Relaxed structures from a DFT study of W on Al's site in Al2O3 (R-3c)

They can include metastable forms and reference structures, such as a clean host or a free molecule. Learned potentials proposed many of the starting structures, and made any amorphous part.

A periodic cell (Al75O114W, charge -5), relaxed in r2SCAN:
190
Lattice="7.1392 9.6176 4.3319 11.8987 -1.3739 -4.3319 -4.7595 10.9915 -4.3319" pbc="T T T"
O 8.231 11.184 -7.66
O 5.413 9.745 -7.551
W 7.432 9.421 -6.641
Al 7.075 6.844 -6.432
Al 9.531 11.011 -6.277
Al 4.825 10.953 -6.242
Al 9.3 8.255 -5.494
O 11.131 8.377 -5.457
O 6.176 5.463 -5.385
O 10.995 5.489 -5.41
O 8.78 6.577 -5.374
O 1.636 8.37 -5.41
O 3.829 9.62 -5.385
O 1.663 10.901 -5.39
O 11.212 10.904 -5.414
O 4.064 12.464 -5.394
O 8.805 12.519 -5.409
O 6.248 13.731 -5.392
O 11.003 13.756 -5.394
O 8.794 15.014 -5.387
O 8.838 4.139 -5.33
O 3.967 6.739 -5.347
O 6.423 10.905 -5.333
O 6.329 8.186 -5.229
O 8.756 9.869 -4.989
Al 7.161 4.137 -4.568
Al -0.052 8.292 -4.574
Al 2.416 12.378 -4.555
Al 11.918 12.371 -4.553
Al 9.555 16.491 -4.571
Al 11.901 4.136 -4.549
Al 4.723 8.224 -4.519
Al 7.163 12.355 -4.53
Al 11.913 1.395 -4.082
Al 4.766 5.502 -4.072
Al 2.371 9.626 -4.094
Al 11.791 9.605 -4.06
Al 4.796 13.739 -4.078
Al 9.54 13.746 -4.094
Al 11.918 17.88 -4.1
Al 9.541 5.54 -4.026
Al 7.162 9.555 -4.017
Al -2.552 9.791 -3.84
O 14.851 17.343 -3.648
O 0.705 6.998 -3.255
O 12.795 8.265 -3.257
O -1.451 11.241 -3.347
O -1.557 13.712 -3.265
O 8.05 0.034 -3.205
O 10.273 1.269 -3.225
O 7.875 2.849 -3.212
O 12.621 2.884 -3.23
O 5.693 4.122 -3.233
O 10.454 4.123 -3.219
O 3.089 5.392 -3.249
O 7.868 5.373 -3.218
O 12.636 5.394 -3.236
O 10.29 6.925 -3.158
O -1.495 8.26 -3.223
O 3.266 8.268 -3.242
O 0.729 9.516 -3.248
O 5.462 9.498 -3.183
O 3.121 11.099 -3.231
O 12.627 11.096 -3.236
O 0.986 12.404 -3.248
O 5.675 12.378 -3.204
O 10.423 12.369 -3.228
O 3.157 13.614 -3.227
O 7.89 13.628 -3.234
O 12.603 13.58 -3.193
O 5.564 15.195 -3.241
O 10.225 15.214 -3.225
O 8.074 16.496 -3.234
O 12.657 16.459 -3.185
O 10.229 17.747 -3.237
O 5.439 6.95 -3.148
O 8.01 8.235 -3.135
O 10.342 9.615 -3.072
O 7.819 11.133 -3.149
O 15.014 15.008 -3.067
Al 9.535 2.737 -2.39
Al 14.292 2.733 -2.396
Al 4.777 2.774 -2.392
Al -2.399 6.797 -2.364
Al 2.342 6.894 -2.417
Al 7.142 6.874 -2.354
Al 11.903 6.882 -2.391
Al 0.063 11.041 -2.414
Al 4.769 10.982 -2.376
Al 9.498 11.002 -2.388
Al 14.261 10.973 -2.387
Al 7.184 15.11 -2.401
Al 11.868 15.093 -2.373
Al 9.543 19.25 -2.402
Al 2.432 15.088 -2.343
Al 9.538 8.257 -2.073
Al 4.812 16.441 -1.969
Al 0.08 16.5 -1.976
Al 4.781 0.023 -1.924
Al 7.17 4.132 -1.911
Al 11.917 4.123 -1.914
Al 2.416 4.167 -1.912
Al -0.016 8.248 -1.932
Al 4.757 8.239 -1.87
Al 14.312 8.234 -1.909
Al 16.662 12.324 -1.887
Al 2.407 12.356 -1.908
Al 7.138 12.359 -1.89
Al 11.899 12.358 -1.905
Al 9.515 16.506 -1.918
O 4.088 17.907 -1.262
O 3.718 6.888 -1.168
O 4.083 1.554 -1.116
O 1.5 2.809 -1.117
O 6.259 2.771 -1.058
O -0.714 4.027 -1.071
O 8.837 3.994 -1.079
O 4.077 4.085 -1.078
O 1.62 5.621 -1.092
O 6.441 5.604 -1.056
O 11.211 5.585 -1.058
O 15.949 5.593 -1.102
O 8.62 6.867 -1.054
O 13.37 6.864 -1.077
O 11.193 8.132 -1.061
O 1.604 8.159 -1.083
O 13.537 9.738 -1.082
O 8.806 9.763 -1.06
O 1.457 10.981 -1.095
O 15.742 10.969 -1.054
O 4.044 12.239 -1.06
O 8.79 12.281 -1.051
O 13.564 12.251 -1.06
O 6.425 13.844 -1.059
O 11.148 13.84 -1.061
O 3.896 15.074 -1.08
O 8.597 15.119 -1.077
O 6.429 16.373 -1.073
O 6.262 19.259 -1.113
O 6.413 8.135 -1.021
O 15.856 8.174 -1.023
O 4.012 9.726 -1.05
O 6.217 10.992 -1.041
O 10.997 11.043 -1.004
O 1.688 13.79 -1.035
O 1.676 16.205 -0.921
Al 2.34 17.924 -0.803
Al 9.559 5.509 -0.255
Al 2.45 1.453 -0.247
Al 4.735 5.659 -0.23
Al 2.341 9.623 -0.213
Al 7.176 9.608 -0.211
Al 11.894 9.621 -0.238
Al 16.664 9.58 -0.213
Al 4.771 13.724 -0.211
Al 9.514 13.75 -0.216
Al 11.933 6.885 0.233
Al 7.135 15.126 0.237
Al 4.82 2.824 0.253
Al 2.388 6.879 0.262
Al 7.207 6.853 0.309
Al 4.768 10.965 0.271
Al 9.534 10.998 0.259
Al 14.294 10.994 0.258
Al 2.384 15.093 0.332
O 8.168 5.383 1.044
O 5.559 4.235 1.144
O 3.193 5.449 1.074
O 10.312 6.748 1.054
O 3.042 8.394 1.087
O 7.972 8.445 1.076
O 12.662 8.373 1.082
O 5.706 9.616 1.081
O 10.476 9.64 1.103
O 3.102 10.893 1.087
O 7.881 10.928 1.11
O 12.653 10.901 1.103
O 5.503 12.467 1.107
O 10.261 12.503 1.103
O 3.321 13.684 1.105
O 8.059 13.77 1.081
O 5.509 14.977 1.101
Al 4.861 8.01 1.684
O 6.304 6.804 1.841
Al 7.17 12.404 1.948
Al 9.579 8.234 1.973
Al 7.151 9.679 2.443
O 6.142 8.489 3.328
O 8.821 9.538 3.284
O 6.427 11.167 3.268

A periodic cell (Al75O114W, charge -5), relaxed in r2SCAN:
190
Lattice="7.1392 9.6176 4.3319 11.8987 -1.3739 -4.3319 -4.7595 10.9915 -4.3319" pbc="T T T"
O 7.703 7.696 -7.782
O 8.231 11.178 -7.574
O 5.405 9.746 -7.511
W 7.393 9.44 -6.513
Al 7.064 6.717 -6.399
Al 9.631 11.149 -6.291
Al 4.814 10.973 -6.235
O 6.151 8 -5.538
O 6.166 5.396 -5.411
O 10.992 5.488 -5.412
O 8.765 6.578 -5.394
O 3.944 6.693 -5.376
O 1.629 8.368 -5.407
O 11.1 8.396 -5.426
O 3.816 9.627 -5.393
O 1.656 10.906 -5.396
O 11.281 10.938 -5.426
O 4.055 12.485 -5.393
O 8.822 12.614 -5.414
O 6.241 13.772 -5.391
O 11.023 13.774 -5.378
O 8.801 15.058 -5.41
O 8.842 4.13 -5.332
O 6.404 11.018 -5.334
Al 9.174 8.328 -5.121
O 8.89 10.12 -5.094
Al 7.167 4.109 -4.565
Al 11.894 4.132 -4.557
Al 4.72 8.199 -4.59
Al -0.075 8.3 -4.569
Al 2.407 12.379 -4.56
Al 9.558 16.511 -4.582
Al 7.184 12.422 -4.542
Al 11.945 12.367 -4.541
Al 11.925 1.387 -4.057
Al 4.764 5.481 -4.094
Al 9.538 5.536 -4.051
Al 2.368 9.626 -4.104
Al 11.821 9.599 -4.068
Al 7.196 9.687 -4.06
Al 4.786 13.751 -4.08
Al 9.542 13.752 -4.092
Al 11.922 17.89 -4.129
Al -2.606 9.825 -3.592
O 12.673 16.343 -3.36
O 3.088 5.38 -3.256
O 0.696 7.004 -3.255
O 3.281 8.259 -3.274
O 8.087 8.253 -3.295
O 12.816 8.253 -3.254
O 5.501 9.5 -3.271
O -1.467 11.263 -3.305
O 0.986 12.406 -3.251
O 8.047 0.046 -3.191
O 10.269 1.286 -3.231
O 7.874 2.854 -3.217
O 12.632 2.902 -3.241
O 5.687 4.11 -3.241
O 10.457 4.127 -3.226
O 7.87 5.377 -3.237
O 12.632 5.4 -3.249
O 5.465 6.95 -3.206
O 10.293 6.923 -3.174
O -1.5 8.28 -3.219
O 0.726 9.526 -3.241
O 3.129 11.096 -3.238
O 12.64 11.074 -3.22
O 5.684 12.398 -3.197
O 10.436 12.362 -3.236
O 3.15 13.617 -3.232
O 12.615 13.552 -3.196
O 7.887 13.653 -3.231
O -1.548 13.753 -3.23
O 5.537 15.209 -3.24
O 10.207 15.212 -3.237
O 8.06 16.501 -3.229
O 10.237 17.737 -3.239
O 10.338 9.563 -3.089
O 7.846 11.166 -3.146
O 15.029 14.961 -3.086
Al 4.774 2.764 -2.39
Al 9.536 2.75 -2.39
Al 14.297 2.825 -2.397
Al -2.39 6.814 -2.368
Al 2.339 6.897 -2.442
Al 7.165 6.897 -2.39
Al 11.912 6.885 -2.393
Al 14.28 10.946 -2.38
Al 0.061 11.041 -2.393
Al 4.787 10.976 -2.402
Al 9.529 10.994 -2.374
Al 7.157 15.122 -2.392
Al 11.849 15.077 -2.41
Al 9.543 19.245 -2.407
Al 2.435 15.081 -2.346
Al 9.559 8.245 -2.041
Al 4.769 0.015 -1.918
Al 7.163 4.143 -1.919
Al 11.911 4.147 -1.918
Al 2.413 4.158 -1.911
Al 4.771 8.228 -1.928
Al 14.335 8.223 -1.905
Al -0.048 8.279 -1.913
Al 2.418 12.342 -1.914
Al 11.912 12.345 -1.903
Al 16.671 12.321 -1.889
Al 7.145 12.365 -1.89
Al 0.122 16.481 -1.876
Al 4.779 16.456 -1.949
Al 9.496 16.502 -1.925
O 3.721 6.884 -1.204
O 4.016 17.889 -1.216
O 4.068 1.548 -1.094
O 1.503 2.791 -1.093
O 6.254 2.776 -1.062
O -0.706 4.019 -1.067
O 8.823 4.012 -1.086
O 4.074 4.077 -1.078
O 1.619 5.619 -1.097
O 6.446 5.611 -1.09
O 11.199 5.599 -1.053
O 15.927 5.613 -1.147
O 8.615 6.89 -1.089
O 13.367 6.871 -1.082
O 11.193 8.128 -1.057
O 1.6 8.157 -1.093
O 6.455 8.177 -1.137
O 4.032 9.711 -1.086
O 8.812 9.748 -1.07
O 13.549 9.724 -1.078
O 1.478 10.97 -1.094
O 6.228 10.982 -1.054
O 15.751 10.963 -1.051
O 4.059 12.222 -1.064
O 13.571 12.231 -1.06
O 6.43 13.841 -1.055
O 11.14 13.815 -1.074
O 3.908 15.048 -1.083
O 8.583 15.116 -1.071
O 6.41 16.373 -1.064
O 6.279 19.248 -1.14
O 15.86 8.189 -0.991
O 10.997 11.025 -1.016
O 8.795 12.268 -1.044
O 1.707 13.768 -1.039
O 1.704 16.144 -0.919
Al 2.289 17.9 -0.635
Al 4.75 5.665 -0.251
Al 2.426 1.414 -0.243
Al 9.531 5.531 -0.249
Al 2.361 9.616 -0.228
Al 7.186 9.596 -0.218
Al 11.902 9.611 -0.229
Al 16.678 9.582 -0.192
Al 4.786 13.706 -0.213
Al 9.513 13.743 -0.22
Al 2.363 6.878 0.214
Al 11.906 6.882 0.247
Al 7.135 15.128 0.246
Al 4.822 2.834 0.253
Al 7.107 6.842 0.349
Al 4.781 10.954 0.259
Al 9.535 10.983 0.268
Al 14.294 10.986 0.259
Al 2.408 15.038 0.323
O 8.127 5.402 1.038
O 5.552 4.271 1.138
O 3.261 5.508 1.056
O 10.279 6.751 1.075
O 3.063 8.372 1.06
O 7.936 8.415 1.08
O 12.665 8.372 1.07
O 5.697 9.586 1.078
O 10.46 9.632 1.114
O 3.125 10.868 1.086
O 7.884 10.907 1.115
O 12.647 10.894 1.102
O 5.517 12.449 1.103
O 10.257 12.491 1.107
O 3.336 13.653 1.108
O 8.062 13.757 1.09
O 5.513 14.967 1.11
Al 4.845 7.942 1.534
O 6.224 6.796 1.949
Al 9.543 8.224 2.049
Al 7.17 12.383 1.958
Al 7.142 9.648 2.462
O 8.81 9.521 3.323
O 6.44 11.161 3.279
O 6.222 8.511 3.437

A periodic cell (Al31O48W, charge -4, atomic moments summing to 0.9 μB), relaxed in r2SCAN:
80
Lattice="-4.7595 -8.2436 0 -9.5189 0 0 -4.7595 -2.7479 -8.6638" pbc="T T T"
Al -9.568 -8.214 -8.497
Al -11.93 -4.135 -8.473
Al -7.149 -4.079 -8.47
Al -14.335 -8.276 -8.389
O -8.654 -9.514 -7.79
O -11.078 -2.693 -7.762
O -6.289 -5.562 -7.693
O -13.542 -4.459 -7.741
O -13.393 -9.604 -7.602
O -15.965 -8.374 -7.566
O -11.205 -8.319 -7.645
O -13.571 -6.849 -7.574
O -8.834 -6.742 -7.622
O -11.006 -5.511 -7.613
O -8.818 -4.241 -7.611
O -6.551 -2.587 -7.605
Al -11.938 -6.894 -6.755
Al -7.187 -6.914 -6.779
Al -9.568 -2.724 -6.775
W -4.538 -2.784 -6.511
Al -14.331 -5.551 -6.381
Al -11.94 -9.634 -6.3
Al -9.567 -5.472 -6.286
Al -16.797 -9.708 -5.891
O -14.937 -9.686 -5.498
O -15.246 -6.905 -5.45
O -12.673 -5.673 -5.453
O -5.714 -4.258 -5.54
O -10.327 -3.991 -5.45
O -10.409 -9.546 -5.395
O -12.649 -8.129 -5.445
O -7.937 -8.068 -5.385
O -10.474 -6.826 -5.433
O -7.942 -5.626 -5.445
O -8.116 -2.764 -5.438
Al -12.254 -3.881 -5.136
Al -14.271 -8.24 -4.609
Al -7.189 -4.129 -4.623
Al -9.601 -8.194 -4.542
O -12.005 -2.285 -4.253
Al -7.167 -6.861 -4.116
Al -11.916 -6.768 -4.098
Al -9.615 -2.781 -4.072
Al -4.654 -2.69 -4.033
O -6.228 -8.235 -3.273
O -13.577 -6.96 -3.286
O -8.81 -6.948 -3.255
O -6.421 -5.402 -3.267
O -8.574 -4.171 -3.304
O -6.403 -2.863 -3.315
O -8.787 -1.227 -3.302
O -11.052 -8.168 -3.24
O -11.138 -5.414 -3.202
O -3.847 -4.133 -3.224
O -4.187 -1.15 -3.173
O -10.652 -2.881 -2.629
Al -2.368 -1.492 -2.593
Al -7.159 -1.368 -2.466
Al -9.529 -5.504 -2.383
Al -4.757 -5.483 -2.439
Al -11.846 -4.159 -2.013
Al -7.152 -4.144 -1.995
Al -14.306 -8.219 -1.934
Al -9.556 -8.232 -1.896
O -5.54 -6.719 -1.16
O -7.904 -2.675 -1.196
O -3.14 -2.625 -1.15
O -12.651 -8.367 -1.122
O -7.923 -8.334 -1.093
O -10.262 -6.783 -1.073
O -12.829 -5.476 -1.137
O -8.051 -5.51 -1.122
O -5.516 -4.21 -1.121
O -5.727 -1.42 -1.138
O -10.245 -4.383 -0.979
O -10.453 -1.213 -0.982
Al -9.603 -2.754 -0.422
Al -7.165 -6.879 -0.26
Al -4.762 -2.737 -0.277
Al -11.928 -6.865 -0.169

A periodic cell (Al75O114W, charge -4, atomic moments summing to 0.9 μB), relaxed in r2SCAN:
190
Lattice="7.1392 9.6176 4.3319 11.8987 -1.3739 -4.3319 -4.7595 10.9915 -4.3319" pbc="T T T"
O 7.905 7.94 -7.695
O 8.056 11.107 -7.75
O 5.37 9.77 -7.617
W 7.386 9.591 -6.46
Al 7.124 6.843 -6.3
Al 4.741 10.993 -6.299
Al 9.399 10.883 -5.843
O 6.202 8.126 -5.477
O 11.274 10.942 -5.505
O 8.797 4.201 -5.414
O 6.207 5.457 -5.429
O 10.989 5.498 -5.416
O 3.986 6.734 -5.395
O 8.782 6.671 -5.427
O 1.645 8.348 -5.404
O 11.13 8.371 -5.415
O 3.8 9.627 -5.411
O 1.631 10.884 -5.405
O 6.243 11.063 -5.367
O 3.988 12.506 -5.441
O 8.776 12.553 -5.364
O 10.99 13.747 -5.407
O 6.197 13.763 -5.409
O 8.805 15.015 -5.414
Al 9.198 8.474 -5.097
Al 7.152 4.12 -4.582
Al 11.893 4.133 -4.561
Al 4.728 8.243 -4.571
Al -0.006 8.252 -4.566
Al 2.367 12.374 -4.586
Al 11.916 12.358 -4.579
Al 9.541 16.481 -4.572
Al 7.093 12.391 -4.533
O 9.479 10.066 -4.231
Al 11.874 1.397 -4.126
Al 4.758 5.499 -4.097
Al 9.541 5.568 -4.068
Al -2.374 9.633 -4.104
Al 2.368 9.631 -4.095
Al 4.737 13.749 -4.104
Al 9.512 13.745 -4.081
Al 11.918 17.872 -4.069
Al 11.808 9.568 -4.031
Al 7.259 9.654 -3.984
O -1.518 11.078 -3.422
O 8.005 0.023 -3.256
O 10.209 1.301 -3.298
O 7.856 2.868 -3.26
O 5.675 4.122 -3.257
O 10.437 4.129 -3.255
O 7.863 5.384 -3.252
O -1.453 8.231 -3.253
O 12.875 8.183 -3.265
O 3.12 11.105 -3.255
O 12.651 11.125 -3.275
O 0.957 12.378 -3.276
O 3.103 13.636 -3.257
O 12.625 13.624 -3.256
O -1.613 13.689 -3.298
O 15.002 15.141 -3.256
O 12.798 16.427 -3.314
O 12.62 2.877 -3.25
O 3.1 5.403 -3.246
O 12.644 5.376 -3.24
O 0.727 6.983 -3.246
O 5.468 6.958 -3.209
O 8.084 8.216 -3.173
O 3.294 8.252 -3.245
O 0.735 9.502 -3.243
O 5.503 9.498 -3.245
O 5.626 12.433 -3.201
O 10.449 12.372 -3.238
O 7.855 13.673 -3.234
O 5.478 15.218 -3.237
O 10.243 15.222 -3.245
O 8.069 16.479 -3.221
O 10.245 17.738 -3.243
O 10.3 6.906 -3.143
O 7.747 11.208 -3.141
O 10.786 9.458 -2.583
Al 9.562 10.843 -2.587
Al 4.746 2.745 -2.416
Al 14.285 2.7 -2.417
Al 9.511 2.756 -2.419
Al 11.916 6.846 -2.361
Al -2.393 6.851 -2.401
Al 2.37 6.879 -2.4
Al 7.15 6.876 -2.402
Al -0.022 11.031 -2.424
Al 4.774 10.998 -2.419
Al 14.264 10.981 -2.419
Al 2.378 15.107 -2.413
Al 7.128 15.117 -2.392
Al 11.894 15.107 -2.407
Al 9.514 19.241 -2.405
Al 4.748 0.009 -1.961
Al 9.599 8.194 -1.97
Al 2.383 4.128 -1.926
Al 7.133 4.129 -1.94
Al 11.911 4.105 -1.922
Al 4.77 8.244 -1.929
Al 14.275 8.227 -1.944
Al -0.019 8.27 -1.913
Al 2.372 12.351 -1.932
Al 7.15 12.385 -1.878
Al 11.881 12.368 -1.917
Al 16.651 12.351 -1.925
Al -0.006 16.481 -1.933
Al 4.758 16.476 -1.936
Al 9.511 16.485 -1.918
O 4.034 1.515 -1.118
O 1.454 2.779 -1.131
O 6.218 2.768 -1.09
O -0.736 4.029 -1.093
O 4.045 4.044 -1.105
O 8.781 4.025 -1.09
O 1.651 5.615 -1.078
O 6.41 5.607 -1.082
O 15.936 5.603 -1.091
O 13.393 6.845 -1.078
O 3.834 6.876 -1.079
O 8.601 6.853 -1.058
O 1.648 8.128 -1.09
O 6.404 8.13 -1.067
O 15.91 8.126 -1.112
O 4.028 9.725 -1.09
O 8.789 9.738 -1.107
O 13.522 9.716 -1.11
O 1.466 10.973 -1.097
O 6.197 10.998 -1.059
O 15.715 10.977 -1.1
O 4.017 12.25 -1.077
O 13.554 12.254 -1.091
O 1.671 13.856 -1.092
O 6.401 13.864 -1.063
O 11.16 13.868 -1.085
O 3.844 15.1 -1.092
O 8.586 15.122 -1.072
O 1.655 16.359 -1.109
O 6.407 16.371 -1.074
O 4.032 17.94 -1.132
O 6.228 19.2 -1.135
O 11.207 5.535 -1.033
O 8.767 12.3 -1.037
O 11.189 7.965 -0.925
O 11.011 11.136 -0.932
Al 11.829 9.595 -0.349
Al 2.387 17.836 -0.278
Al 2.386 1.399 -0.152
Al 4.762 5.501 -0.241
Al 9.538 5.496 -0.243
Al 2.37 9.618 -0.248
Al 7.161 9.619 -0.245
Al 16.644 9.605 -0.249
Al 4.753 13.732 -0.238
Al 9.514 13.749 -0.232
Al 4.755 2.751 0.227
Al 2.384 6.866 0.246
Al 7.153 6.865 0.234
Al 4.764 10.982 0.236
Al 9.523 11.028 0.19
Al 14.242 10.991 0.231
Al 2.375 15.087 0.234
Al 7.132 15.123 0.248
Al 11.914 6.845 0.296
O 5.496 4.238 1.072
O 3.306 5.496 1.084
O 8.054 5.478 1.076
O 10.246 6.718 1.107
O 5.497 6.756 1.079
O 3.137 8.338 1.067
O 12.644 8.347 1.101
O 7.87 8.351 1.074
O 5.685 9.612 1.075
O 10.431 9.613 1.057
O 3.116 10.875 1.074
O 7.871 10.88 1.069
O 12.634 10.883 1.097
O 5.489 12.481 1.075
O 10.231 12.517 1.101
O 3.304 13.721 1.074
O 8.045 13.77 1.088
O 5.484 14.999 1.083
Al 4.769 8.245 1.931
Al 9.522 8.238 1.918
Al 7.156 12.367 1.917
Al 7.151 9.63 2.418
O 6.213 8.245 3.233
O 8.797 9.496 3.227
O 6.371 11.12 3.191

A periodic cell (Al31O48W, charge -4, atomic moments summing to 0.9 μB), relaxed in r2SCAN:
80
Lattice="-4.7595 -8.2436 0 -9.5189 0 0 -4.7595 -2.7479 -8.6638" pbc="T T T"
Al -9.488 -8.196 -8.474
Al -11.795 -4.119 -8.538
Al -7.199 -4.127 -8.513
Al -14.285 -8.19 -8.364
O -13.5 -4.107 -7.941
O -6.344 -5.545 -7.757
O -6.478 -2.598 -7.819
O -8.548 -9.645 -7.717
O -15.938 -8.371 -7.657
O -11.186 -8.279 -7.697
O -11.126 -2.642 -7.652
O -13.395 -9.587 -7.624
O -13.56 -6.681 -7.593
O -8.792 -6.724 -7.644
O -10.969 -5.475 -7.635
O -8.813 -4.209 -7.643
Al -7.11 -6.868 -6.768
Al -11.937 -6.826 -6.78
Al -9.516 -2.706 -6.775
Al -11.918 -9.549 -6.42
W -4.889 -2.986 -6.403
Al -16.639 -9.606 -6.314
Al -9.493 -5.482 -6.303
Al -14.336 -5.429 -5.761
O -7.938 -8.136 -5.593
O -15.188 -7.04 -5.601
O -14.994 -9.748 -5.492
O -10.369 -9.505 -5.46
O -12.628 -8.093 -5.504
O -10.424 -6.826 -5.476
O -7.846 -5.581 -5.482
O -8.077 -2.724 -5.541
O -12.531 -5.579 -5.434
O -10.209 -4.026 -5.448
O -12.602 -2.698 -5.37
Al -6.817 -3.96 -5.04
Al -9.483 -8.192 -4.651
Al -11.84 -4.1 -4.559
Al -14.29 -8.273 -4.483
O -5.761 -5.198 -4.185
Al -11.887 -6.869 -4.148
Al -9.439 -2.796 -4.15
Al -7.06 -6.673 -4.025
Al -4.761 -2.778 -3.951
O -6.319 -8.238 -3.477
O -13.506 -6.928 -3.412
O -8.744 -1.333 -3.426
O -10.991 -8.225 -3.275
O -8.845 -6.954 -3.341
O -11.148 -5.376 -3.283
O -11.091 -2.843 -3.251
O -4.023 -1.237 -3.308
O -8.605 -4.157 -3.25
O -3.75 -4.096 -3.217
O -6.428 -2.852 -3.218
Al -4.851 -5.615 -2.547
Al -7.253 -1.333 -2.495
Al -2.267 -1.279 -2.511
O -6.736 -5.908 -2.401
Al -9.542 -5.469 -2.407
Al -9.53 -8.238 -2.03
Al -7.196 -4.123 -1.993
Al -11.915 -4.081 -1.948
O -7.875 -8.293 -1.212
O -10.239 -6.767 -1.155
O -3.147 -2.571 -1.172
O -12.539 -8.31 -1.139
O -12.782 -5.457 -1.113
O -10.318 -4.21 -1.102
O -5.477 -4.208 -1.14
O -7.874 -2.619 -1.144
O -10.454 -1.365 -1.093
O -5.644 -1.367 -1.138
O -5.299 -6.791 -0.955
O -8.264 -5.332 -0.958
Al -7.113 -6.703 -0.632
Al -14.187 -8.298 -0.394
Al -11.834 -6.815 -0.316
Al -4.754 -2.75 -0.307
Al -9.55 -2.798 -0.192
